Relaxed structures: Ti2AgCu

Films of Ti2AgCu with (110) faces were cut to different thicknesses. Each has the bulk's composition, and bare surfaces. The in-plane lattice was held at the bulk's, and all atoms relaxed.

The (110) surface of Ti2AgCu (P4mm), 4.5 Å film, relaxed in PBEsol (Quantum ESPRESSO):
8
Lattice="6.0687 0 0 0 4.4586 0 0 0 15.2295" pbc="T T F"
Ag 5.396 0 6.361
Cu 0.76 2.229 6.517
Ti 2.108 0 6.671
Ti 3.874 2.229 6.665
Ti 3.874 0 8.564
Ti 2.108 2.229 8.559
Cu 0.76 0 8.713
Ag 5.396 2.229 8.869
